Relaxed structures: Mo4Se5Te3

One point defect at a time was put into Mo4Se5Te3: Se-on-Mo antisite (site 3 of 4); Te vacancy (site 2 of 3). The perfect cell has 24 atoms. Its lattice was held, and the atoms relaxed.

Mo4Se5Te3 (Pm), relaxed in r2SCAN+rVV10:
{"group": "Pm", "cell": {"a": 5.857, "b": 3.391, "c": 13.654, "beta": 90.94}, "sites": [["Mo", "1a", 0.3496, 0, 0.2437], ["Mo", "1a", 0.6552, 0, 0.753], ["Mo", "1b", 0.1543, 0.5, 0.7523], ["Mo", "1b", 0.8404, 0.5, 0.2447], ["Se", "1a", 0.3181, 0, 0.6354], ["Se", "1a", 0.6762, 0, 0.1235], ["Se", "1a", 0.6823, 0, 0.3639], ["Se", "1b", 0.1719, 0.5, 0.1271], ["Se", "1b", 0.8268, 0.5, 0.8705], ["Te", "1a", 0.3259, 0, 0.89], ["Te", "1b", 0.1844, 0.5, 0.3807], ["Te", "1b", 0.8147, 0.5, 0.615]]}

A neutral Se-on-Mo antisite (site 3 of 4) in Mo4Se5Te3 (Pm), 24-atom cell, relaxed in r2SCAN+rVV10:
24
Lattice="5.8571 -3.3909 0.0481 -5.8571 -3.3909 -0.0481 -0.1115 -3.3909 -13.6537" pbc="T T T"
Se -4.098 -6.782 -12.013
Se 1.773 -6.782 -11.962
Se -1.134 -8.496 -11.92
Se -1.134 -5.068 -11.92
Mo -2.169 -6.782 -10.366
Mo 0.825 -8.476 -10.313
Mo 3.687 -6.782 -10.286
Mo 0.825 -5.088 -10.313
Se 1.755 -6.782 -8.67
Se 1.761 -3.391 -8.676
Te -1.181 -5.107 -8.484
Te 4.676 -5.065 -8.436
Se -1.491 -3.391 -5.488
Te -4.913 -5.05 -5.331
Te 0.944 -5.122 -5.283
Se -1.983 -6.782 -4.837
Mo -1.022 -4.801 -3.379
Mo -1.022 -1.981 -3.379
Se -3.153 -3.391 -3.286
Mo 1.774 -3.391 -3.327
Se 0.866 -5.051 -1.744
Se 0.866 -1.73 -1.744
Te 3.854 -3.391 -1.583
Te -1.64 -3.391 -1.102

A neutral Se-on-Mo antisite (site 3 of 4) in Mo4Se5Te3 (Pm), 24-atom cell, relaxed in rVV10:
24
Lattice="5.9484 -3.4447 0.0529 -5.9484 -3.4447 -0.0529 -0.1243 -3.4447 -13.6819" pbc="T T T"
Se -4.171 -6.889 -12.068
Se -1.158 -8.635 -11.965
Se 1.795 -6.889 -12.01
Se -1.158 -5.143 -11.965
Mo -2.213 -6.889 -10.393
Mo 0.831 -8.61 -10.332
Mo 3.734 -6.889 -10.299
Mo 0.831 -5.168 -10.332
Se 1.772 -6.889 -8.659
Se 1.782 -3.445 -8.668
Te -1.211 -5.192 -8.477
Te 4.738 -5.142 -8.424
Se -1.55 -3.445 -5.532
Te -4.982 -5.145 -5.386
Te 0.966 -5.189 -5.333
Se -2.02 -6.889 -4.855
Mo -1.026 -4.866 -3.387
Mo -1.026 -2.024 -3.387
Se -3.192 -3.445 -3.322
Mo 1.776 -3.445 -3.325
Se 0.877 -5.142 -1.718
Se 0.877 -1.747 -1.718
Te 3.904 -3.445 -1.568
Te -1.669 -3.445 -1.062

A neutral Te vacancy (site 2 of 3) in Mo4Se5Te3 (Pm), 24-atom cell, relaxed in r2SCAN+rVV10:
23
Lattice="5.8571 -3.3909 0.0481 -5.8571 -3.3909 -0.0481 -0.1115 -3.3909 -13.6537" pbc="T T T"
Se -4.035 -6.785 -11.972
Se -1.085 -8.477 -11.902
Se 1.822 -6.779 -11.924
Se -1.083 -5.086 -11.897
Mo 0.873 -8.477 -10.285
Mo -2.11 -6.783 -10.313
Mo 3.747 -6.781 -10.265
Mo 0.873 -5.086 -10.274
Se 1.811 -6.787 -8.64
Se 1.811 -3.386 -8.64
Te -1.128 -5.086 -8.437
Te 4.741 -5.086 -8.387
Te 1.011 -5.086 -5.267
Se -1.927 -6.778 -5.015
Se -1.927 -3.395 -5.015
Mo -0.96 -5.086 -3.42
Mo -3.928 -3.463 -3.428
Mo 1.929 -3.319 -3.38
Mo -0.878 -1.695 -3.406
Se 1.011 -5.086 -1.816
Se 0.977 -1.695 -1.738
Te -1.966 -3.364 -1.572
Te 3.892 -3.418 -1.524

A neutral Te vacancy (site 2 of 3) in Mo4Se5Te3 (Pm), 24-atom cell, relaxed in rVV10:
23
Lattice="5.9484 -3.4447 0.0529 -5.9484 -3.4447 -0.0529 -0.1243 -3.4447 -13.6819" pbc="T T T"
Se -1.119 -8.612 -11.954
Se -4.116 -6.893 -12.028
Se 1.833 -6.886 -11.975
Se -1.116 -5.167 -11.948
Mo 0.868 -8.612 -10.307
Mo -2.161 -6.891 -10.338
Mo 3.787 -6.888 -10.285
Mo 0.869 -5.167 -10.294
Se 1.82 -6.895 -8.632
Se 1.82 -3.438 -8.632
Te -1.167 -5.167 -8.428
Te 4.795 -5.167 -8.373
Te 1.04 -5.167 -5.307
Se -1.948 -6.886 -5.054
Se -1.948 -3.448 -5.054
Mo -0.966 -5.167 -3.433
Mo -3.984 -3.524 -3.441
Mo 1.965 -3.366 -3.388
Mo -0.879 -1.722 -3.415
Se 1.032 -5.167 -1.798
Se 0.998 -1.722 -1.71
Te -1.988 -3.42 -1.551
Te 3.96 -3.469 -1.498
